Relaxed structures: Ag5Cu

In Ag5Cu, a fraction x of the Ag atoms was replaced by Li. Every composition used one cell of 6 atoms with 5 of these sites, and the atoms and the lattice relaxed.

Ag5Cu (Amm2), relaxed in PBEsol:
{"group": "Amm2", "cell": {"a": 4.609, "b": 2.849, "c": 14.519}, "sites": [["Ag", "2a", 0, 0, 0.3398], ["Ag", "2a", 0, 0, 0.6625], ["Ag", "2b", 0.5, 0, 0.2226], ["Ag", "2b", 0.5, 0, 0.553], ["Ag", "2b", 0.5, 0, 0.891], ["Cu", "2a", 0, 0, 0.0014]]}

Ag5Cu (Amm2), relaxed in HISS:
{"group": "Amm2", "cell": {"a": 4.707, "b": 2.934, "c": 14.729}, "sites": [["Ag", "2a", 0, 0, 0.3408], ["Ag", "2a", 0, 0, 0.6637], ["Ag", "2b", 0.5, 0, 0.2215], ["Ag", "2b", 0.5, 0, 0.5522], ["Ag", "2b", 0.5, 0, 0.8899], ["Cu", "2a", 0, 0, 0.0023]]}

Ag5Cu (Amm2), relaxed in HSE06:
{"group": "Amm2", "cell": {"a": 4.705, "b": 2.931, "c": 14.732}, "sites": [["Ag", "2a", 0, 0, 0.3407], ["Ag", "2a", 0, 0, 0.6634], ["Ag", "2b", 0.5, 0, 0.2217], ["Ag", "2b", 0.5, 0, 0.5523], ["Ag", "2b", 0.5, 0, 0.89], ["Cu", "2a", 0, 0, 0.0022]]}

LiAg4Cu (Amm2), relaxed in PBEsol:
{"group": "Amm2", "cell": {"a": 4.504, "b": 2.832, "c": 14.613}, "sites": [["Ag", "2a", 0, 0, 0.3372], ["Ag", "2b", 0.5, 0, 0.2224], ["Ag", "2b", 0.5, 0, 0.5564], ["Ag", "2b", 0.5, 0, 0.8925], ["Cu", "2a", 0, 0, 0.9997], ["Li", "2a", 0, 0, 0.6621]]}

LiAg4Cu (Amm2), relaxed in HISS:
{"group": "Amm2", "cell": {"a": 4.608, "b": 2.935, "c": 14.723}, "sites": [["Ag", "2a", 0, 0, 0.3391], ["Ag", "2b", 0.5, 0, 0.2213], ["Ag", "2b", 0.5, 0, 0.5549], ["Ag", "2b", 0.5, 0, 0.8905], ["Cu", "2a", 0, 0, 0.0011], ["Li", "2a", 0, 0, 0.6634]]}

LiAg4Cu (Amm2), relaxed in HSE06:
{"group": "Amm2", "cell": {"a": 4.6, "b": 2.931, "c": 14.712}, "sites": [["Ag", "2a", 0, 0, 0.3387], ["Ag", "2b", 0.5, 0, 0.2212], ["Ag", "2b", 0.5, 0, 0.5551], ["Ag", "2b", 0.5, 0, 0.8906], ["Cu", "2a", 0, 0, 0.0013], ["Li", "2a", 0, 0, 0.6635]]}

Li3Ag2Cu (Amm2), relaxed in PBEsol:
{"group": "Amm2", "cell": {"a": 4.417, "b": 2.793, "c": 14.367}, "sites": [["Ag", "2b", 0.5, 0, 0.1055], ["Ag", "2b", 0.5, 0, 0.7783], ["Cu", "2a", 0, 0, 0.9998], ["Li", "2a", 0, 0, 0.3418], ["Li", "2a", 0, 0, 0.657], ["Li", "2b", 0.5, 0, 0.4474]]}

Li3Ag2Cu (Amm2), relaxed in HISS:
{"group": "Amm2", "cell": {"a": 4.496, "b": 2.931, "c": 14.491}, "sites": [["Ag", "2b", 0.5, 0, 0.2189], ["Ag", "2b", 0.5, 0, 0.8912], ["Cu", "2a", 0, 0, 0.003], ["Li", "2a", 0, 0, 0.3469], ["Li", "2a", 0, 0, 0.661], ["Li", "2b", 0.5, 0, 0.5492]]}

Li3Ag2Cu (Amm2), relaxed in HSE06:
{"group": "Amm2", "cell": {"a": 4.474, "b": 2.922, "c": 14.422}, "sites": [["Ag", "2b", 0.5, 0, 0.2181], ["Ag", "2b", 0.5, 0, 0.8913], ["Cu", "2a", 0, 0, 0.0036], ["Li", "2a", 0, 0, 0.3468], ["Li", "2a", 0, 0, 0.6612], ["Li", "2b", 0.5, 0, 0.5492]]}

Li4AgCu (Amm2), relaxed in PBEsol:
{"group": "Amm2", "cell": {"a": 4.496, "b": 2.737, "c": 14.413}, "sites": [["Ag", "2b", 0.5, 0, 0.773], ["Cu", "2a", 0, 0, 0.0036], ["Li", "2a", 0, 0, 0.3415], ["Li", "2a", 0, 0, 0.6629], ["Li", "2b", 0.5, 0, 0.1064], ["Li", "2b", 0.5, 0, 0.4423]]}

Li4AgCu (Amm2), relaxed in HISS:
{"group": "Amm2", "cell": {"a": 4.596, "b": 2.848, "c": 14.66}, "sites": [["Ag", "2b", 0.5, 0, 0.2261], ["Cu", "2a", 0, 0, 0.9973], ["Li", "2a", 0, 0, 0.3382], ["Li", "2a", 0, 0, 0.6595], ["Li", "2b", 0.5, 0, 0.5569], ["Li", "2b", 0.5, 0, 0.8922]]}

Li4AgCu (Amm2), relaxed in HSE06:
{"group": "Amm2", "cell": {"a": 4.568, "b": 2.834, "c": 14.567}, "sites": [["Ag", "2b", 0.5, 0, 0.226], ["Cu", "2a", 0, 0, 0.9975], ["Li", "2a", 0, 0, 0.3383], ["Li", "2a", 0, 0, 0.6597], ["Li", "2b", 0.5, 0, 0.5567], ["Li", "2b", 0.5, 0, 0.8921]]}

Li5Cu (Amm2), relaxed in r2SCAN:
{"group": "Amm2", "cell": {"a": 4.663, "b": 2.802, "c": 15.401}, "sites": [["Cu", "2a", 0, 0, 0.9963], ["Li", "2a", 0, 0, 0.3446], ["Li", "2a", 0, 0, 0.6461], ["Li", "2b", 0.5, 0, 0.229], ["Li", "2b", 0.5, 0, 0.5514], ["Li", "2b", 0.5, 0, 0.9028]]}

Li5Cu (Amm2), relaxed in PBEsol:
{"group": "Amm2", "cell": {"a": 4.616, "b": 2.772, "c": 15.252}, "sites": [["Cu", "2a", 0, 0, 0.9964], ["Li", "2a", 0, 0, 0.344], ["Li", "2a", 0, 0, 0.6467], ["Li", "2b", 0.5, 0, 0.229], ["Li", "2b", 0.5, 0, 0.5517], ["Li", "2b", 0.5, 0, 0.9025]]}

Li5Cu (Amm2), relaxed in HISS (doubtful: it relaxed to a cell whose proportions differ from the given one's by over 8%):
{"group": "Amm2", "cell": {"a": 4.699, "b": 2.978, "c": 15.148}, "sites": [["Cu", "2a", 0, 0, 0], ["Li", "2a", 0, 0, 0.3491], ["Li", "2a", 0, 0, 0.6532], ["Li", "2b", 0.5, 0, 0.102], ["Li", "2b", 0.5, 0, 0.451], ["Li", "2b", 0.5, 0, 0.7744]]}

Li5Cu (Amm2), relaxed in HSE06:
{"group": "Amm2", "cell": {"a": 4.659, "b": 2.949, "c": 15.051}, "sites": [["Cu", "2a", 0, 0, 0.9999], ["Li", "2a", 0, 0, 0.3464], ["Li", "2a", 0, 0, 0.651], ["Li", "2b", 0.5, 0, 0.2257], ["Li", "2b", 0.5, 0, 0.5492], ["Li", "2b", 0.5, 0, 0.898]]}
